Relaxed structures: PbSnSSe

Hydrostatic pressure was applied to PbSnSSe. The atoms and the lattice relaxed at each pressure.

PbSnSSe (R3m), relaxed in r2SCAN (our DFT code):
{"group": "R3m", "cell": {"a": 4.236, "c": 41.898}, "sites": [["Pb", "3a", 0, 0, 0.0007], ["Pb", "3a", 0, 0, 0.7499], ["S", "3a", 0, 0, 0.3716], ["S", "3a", 0, 0, 0.622], ["Se", "3a", 0, 0, 0.1245], ["Se", "3a", 0, 0, 0.8749], ["Sn", "3a", 0, 0, 0.2536], ["Sn", "3a", 0, 0, 0.5028]]}

PbSnSSe (R3m), relaxed in optB86b-vdW (VASP):
{"group": "R3m", "cell": {"a": 4.227, "c": 41.399}, "sites": [["Pb", "3a", 0, 0, 0.0009], ["Pb", "3a", 0, 0, 0.2521], ["S", "3a", 0, 0, 0.376], ["S", "3a", 0, 0, 0.6268], ["Se", "3a", 0, 0, 0.1235], ["Se", "3a", 0, 0, 0.8744], ["Sn", "3a", 0, 0, 0.4987], ["Sn", "3a", 0, 0, 0.7475]]}

PbSnSSe (R3m), relaxed in N12 (VASP):
{"group": "R3m", "cell": {"a": 4.208, "c": 41.58}, "sites": [["Pb", "3a", 0, 0, 0.2503], ["Pb", "3a", 0, 0, 0.9994], ["S", "3a", 0, 0, 0.3779], ["S", "3a", 0, 0, 0.6285], ["Se", "3a", 0, 0, 0.125], ["Se", "3a", 0, 0, 0.8755], ["Sn", "3a", 0, 0, 0.4972], ["Sn", "3a", 0, 0, 0.7463]]}

PbSnSSe (R3m), relaxed in r2SCAN+SOC (our DFT code):
{"group": "R3m", "cell": {"a": 4.219, "c": 42.381}, "sites": [["Pb", "3a", 0, 0, 0.2489], ["Pb", "3a", 0, 0, 0.9981], ["S", "3a", 0, 0, 0.3794], ["S", "3a", 0, 0, 0.6293], ["Se", "3a", 0, 0, 0.1262], ["Se", "3a", 0, 0, 0.8761], ["Sn", "3a", 0, 0, 0.4964], ["Sn", "3a", 0, 0, 0.7456]]}

PbSnSSe (R3m), relaxed in CAM-B3LYP (our DFT code) (doubtful: it relaxed to a cell whose proportions differ from the given one's by over 8%):
{"group": "R3m", "cell": {"a": 4.22, "c": 46.068}, "sites": [["Pb", "3a", 0, 0, 0.2462], ["Pb", "3a", 0, 0, 0.9952], ["S", "3a", 0, 0, 0.3813], ["S", "3a", 0, 0, 0.632], ["Se", "3a", 0, 0, 0.1288], ["Se", "3a", 0, 0, 0.8795], ["Sn", "3a", 0, 0, 0.494], ["Sn", "3a", 0, 0, 0.743]]}

PbSnSSe (R3m), relaxed in rev-vdW-DF2 (CP2K):
{"group": "R3m", "cell": {"a": 4.284, "c": 42.036}, "sites": [["Pb", "3a", 0, 0, 0], ["Pb", "3a", 0, 0, 0.2514], ["S", "3a", 0, 0, 0.3764], ["S", "3a", 0, 0, 0.6274], ["Se", "3a", 0, 0, 0.1242], ["Se", "3a", 0, 0, 0.8752], ["Sn", "3a", 0, 0, 0.4983], ["Sn", "3a", 0, 0, 0.747]]}

PbSnSSe (R3m), at 0.5 GPa, relaxed in r2SCAN (our DFT code) (doubtful: two programs disagree under PBEsol):
{"group": "R3m", "cell": {"a": 4.225, "c": 41.576}, "sites": [["Pb", "3a", 0, 0, 0.0001], ["Pb", "3a", 0, 0, 0.7493], ["S", "3a", 0, 0, 0.3721], ["S", "3a", 0, 0, 0.6226], ["Se", "3a", 0, 0, 0.1249], ["Se", "3a", 0, 0, 0.8755], ["Sn", "3a", 0, 0, 0.2532], ["Sn", "3a", 0, 0, 0.5024]]}

PbSnSSe (R3m), at 0.5 GPa, relaxed in PBEsol (our DFT code) (doubtful: two programs disagree under PBEsol):
{"group": "R3m", "cell": {"a": 4.176, "c": 40.928}, "sites": [["Pb", "3a", 0, 0, 0.0011], ["Pb", "3a", 0, 0, 0.2521], ["S", "3a", 0, 0, 0.3762], ["S", "3a", 0, 0, 0.6268], ["Se", "3a", 0, 0, 0.1234], ["Se", "3a", 0, 0, 0.8741], ["Sn", "3a", 0, 0, 0.4987], ["Sn", "3a", 0, 0, 0.7477]]}

PbSnSSe (R3m), at 0.5 GPa, relaxed in r2SCAN+SOC (our DFT code):
{"group": "R3m", "cell": {"a": 4.21, "c": 41.963}, "sites": [["Pb", "3a", 0, 0, 0.2495], ["Pb", "3a", 0, 0, 0.9986], ["S", "3a", 0, 0, 0.3789], ["S", "3a", 0, 0, 0.6289], ["Se", "3a", 0, 0, 0.1257], ["Se", "3a", 0, 0, 0.8756], ["Sn", "3a", 0, 0, 0.4969], ["Sn", "3a", 0, 0, 0.746]]}

PbSnSSe (R3m), at 0.5 GPa, relaxed in CAM-B3LYP (our DFT code) (doubtful: it relaxed to a cell whose proportions differ from the given one's by over 8%):
{"group": "R3m", "cell": {"a": 4.217, "c": 45.187}, "sites": [["Pb", "3a", 0, 0, 0.0043], ["Pb", "3a", 0, 0, 0.7533], ["S", "3a", 0, 0, 0.3685], ["S", "3a", 0, 0, 0.6192], ["Se", "3a", 0, 0, 0.1209], ["Se", "3a", 0, 0, 0.8716], ["Sn", "3a", 0, 0, 0.2566], ["Sn", "3a", 0, 0, 0.5056]]}

PbSnSSe (R3m), at 1 GPa, relaxed in PBEsol (our DFT code):
{"group": "R3m", "cell": {"a": 4.165, "c": 40.811}, "sites": [["Pb", "3a", 0, 0, 0.0011], ["Pb", "3a", 0, 0, 0.2521], ["S", "3a", 0, 0, 0.3762], ["S", "3a", 0, 0, 0.6268], ["Se", "3a", 0, 0, 0.1234], ["Se", "3a", 0, 0, 0.874], ["Sn", "3a", 0, 0, 0.4986], ["Sn", "3a", 0, 0, 0.7477]]}

PbSnSSe (R3m), at 1 GPa, relaxed in r2SCAN+SOC (our DFT code):
{"group": "R3m", "cell": {"a": 4.201, "c": 41.537}, "sites": [["Pb", "3a", 0, 0, 0.2503], ["Pb", "3a", 0, 0, 0.9994], ["S", "3a", 0, 0, 0.3781], ["S", "3a", 0, 0, 0.6282], ["Se", "3a", 0, 0, 0.1249], ["Se", "3a", 0, 0, 0.875], ["Sn", "3a", 0, 0, 0.4975], ["Sn", "3a", 0, 0, 0.7466]]}

PbSnSSe (R3m), at 1 GPa, relaxed in CAM-B3LYP (our DFT code) (doubtful: it relaxed to a cell whose proportions differ from the given one's by over 8%):
{"group": "R3m", "cell": {"a": 4.212, "c": 44.584}, "sites": [["Pb", "3a", 0, 0, 0.0056], ["Pb", "3a", 0, 0, 0.2567], ["S", "3a", 0, 0, 0.3705], ["S", "3a", 0, 0, 0.6215], ["Se", "3a", 0, 0, 0.1193], ["Se", "3a", 0, 0, 0.8703], ["Sn", "3a", 0, 0, 0.5036], ["Sn", "3a", 0, 0, 0.7525]]}

PbSnSSe (R3m), at 1.5 GPa, relaxed in r2SCAN (our DFT code):
{"group": "R3m", "cell": {"a": 4.204, "c": 41.21}, "sites": [["Pb", "3a", 0, 0, 0.7485], ["Pb", "3a", 0, 0, 0.9993], ["S", "3a", 0, 0, 0.3728], ["S", "3a", 0, 0, 0.6233], ["Se", "3a", 0, 0, 0.1256], ["Se", "3a", 0, 0, 0.8761], ["Sn", "3a", 0, 0, 0.2526], ["Sn", "3a", 0, 0, 0.5017]]}

PbSnSSe (R3m), at 1.5 GPa, relaxed in PBEsol (our DFT code):
{"group": "R3m", "cell": {"a": 4.154, "c": 40.72}, "sites": [["Pb", "3a", 0, 0, 0.0011], ["Pb", "3a", 0, 0, 0.2521], ["S", "3a", 0, 0, 0.3762], ["S", "3a", 0, 0, 0.6268], ["Se", "3a", 0, 0, 0.1234], ["Se", "3a", 0, 0, 0.874], ["Sn", "3a", 0, 0, 0.4986], ["Sn", "3a", 0, 0, 0.7477]]}

PbSnSSe (R3m), at 1.5 GPa, relaxed in r2SCAN+SOC (our DFT code):
{"group": "R3m", "cell": {"a": 4.192, "c": 41.221}, "sites": [["Pb", "3a", 0, 0, 0.0003], ["Pb", "3a", 0, 0, 0.2513], ["S", "3a", 0, 0, 0.3773], ["S", "3a", 0, 0, 0.6274], ["Se", "3a", 0, 0, 0.1241], ["Se", "3a", 0, 0, 0.8743], ["Sn", "3a", 0, 0, 0.4982], ["Sn", "3a", 0, 0, 0.7472]]}

PbSnSSe (R3m), at 1.5 GPa, relaxed in CAM-B3LYP (our DFT code):
{"group": "R3m", "cell": {"a": 4.206, "c": 43.969}, "sites": [["Pb", "3a", 0, 0, 0.0035], ["Pb", "3a", 0, 0, 0.7525], ["S", "3a", 0, 0, 0.3692], ["S", "3a", 0, 0, 0.6199], ["Se", "3a", 0, 0, 0.1217], ["Se", "3a", 0, 0, 0.8724], ["Sn", "3a", 0, 0, 0.2559], ["Sn", "3a", 0, 0, 0.5049]]}

PbSnSSe (R3m), at 2 GPa, relaxed in r2SCAN (our DFT code):
{"group": "R3m", "cell": {"a": 4.193, "c": 41.089}, "sites": [["Pb", "3a", 0, 0, 0.7483], ["Pb", "3a", 0, 0, 0.9991], ["S", "3a", 0, 0, 0.373], ["S", "3a", 0, 0, 0.6235], ["Se", "3a", 0, 0, 0.1258], ["Se", "3a", 0, 0, 0.8763], ["Sn", "3a", 0, 0, 0.2524], ["Sn", "3a", 0, 0, 0.5016]]}

PbSnSSe (R3m), at 2 GPa, relaxed in PBEsol (our DFT code):
{"group": "R3m", "cell": {"a": 4.143, "c": 40.605}, "sites": [["Pb", "3a", 0, 0, 0.7479], ["Pb", "3a", 0, 0, 0.9988], ["S", "3a", 0, 0, 0.3732], ["S", "3a", 0, 0, 0.6238], ["Se", "3a", 0, 0, 0.126], ["Se", "3a", 0, 0, 0.8767], ["Sn", "3a", 0, 0, 0.2523], ["Sn", "3a", 0, 0, 0.5014]]}

PbSnSSe (R3m), at 2 GPa, relaxed in optB86b-vdW (VASP):
{"group": "R3m", "cell": {"a": 4.18, "c": 40.944}, "sites": [["Pb", "3a", 0, 0, 0.0011], ["Pb", "3a", 0, 0, 0.2522], ["S", "3a", 0, 0, 0.376], ["S", "3a", 0, 0, 0.6268], ["Se", "3a", 0, 0, 0.1234], ["Se", "3a", 0, 0, 0.8742], ["Sn", "3a", 0, 0, 0.4987], ["Sn", "3a", 0, 0, 0.7476]]}

PbSnSSe (R3m), at 2 GPa, relaxed in N12 (VASP):
{"group": "R3m", "cell": {"a": 4.162, "c": 40.81}, "sites": [["Pb", "3a", 0, 0, 0.0009], ["Pb", "3a", 0, 0, 0.2517], ["S", "3a", 0, 0, 0.3765], ["S", "3a", 0, 0, 0.6271], ["Se", "3a", 0, 0, 0.1236], ["Se", "3a", 0, 0, 0.8742], ["Sn", "3a", 0, 0, 0.4983], ["Sn", "3a", 0, 0, 0.7476]]}

PbSnSSe (R3m), at 2 GPa, relaxed in r2SCAN+SOC (our DFT code):
{"group": "R3m", "cell": {"a": 4.182, "c": 41.071}, "sites": [["Pb", "3a", 0, 0, 0.7485], ["Pb", "3a", 0, 0, 0.9994], ["S", "3a", 0, 0, 0.3728], ["S", "3a", 0, 0, 0.623], ["Se", "3a", 0, 0, 0.1259], ["Se", "3a", 0, 0, 0.8761], ["Sn", "3a", 0, 0, 0.2526], ["Sn", "3a", 0, 0, 0.5016]]}

PbSnSSe (R3m), at 2 GPa, relaxed in CAM-B3LYP (our DFT code) (doubtful: the cell's symmetry or starting geometry may have kept it from a lower structure):
{"group": "R3m", "cell": {"a": 4.239, "c": 41.622}, "sites": [["Pb", "3a", 0, 0, 0.0006], ["Pb", "3a", 0, 0, 0.2517], ["S", "3a", 0, 0, 0.3758], ["S", "3a", 0, 0, 0.6267], ["Se", "3a", 0, 0, 0.1238], ["Se", "3a", 0, 0, 0.8747], ["Sn", "3a", 0, 0, 0.4989], ["Sn", "3a", 0, 0, 0.7477]]}

PbSnSSe (R3m), at 2 GPa, relaxed in rev-vdW-DF2 (CP2K):
{"group": "R3m", "cell": {"a": 4.232, "c": 41.462}, "sites": [["Pb", "3a", 0, 0, 0.0007], ["Pb", "3a", 0, 0, 0.2521], ["S", "3a", 0, 0, 0.3758], ["S", "3a", 0, 0, 0.6268], ["Se", "3a", 0, 0, 0.1236], ["Se", "3a", 0, 0, 0.8746], ["Sn", "3a", 0, 0, 0.4989], ["Sn", "3a", 0, 0, 0.7475]]}
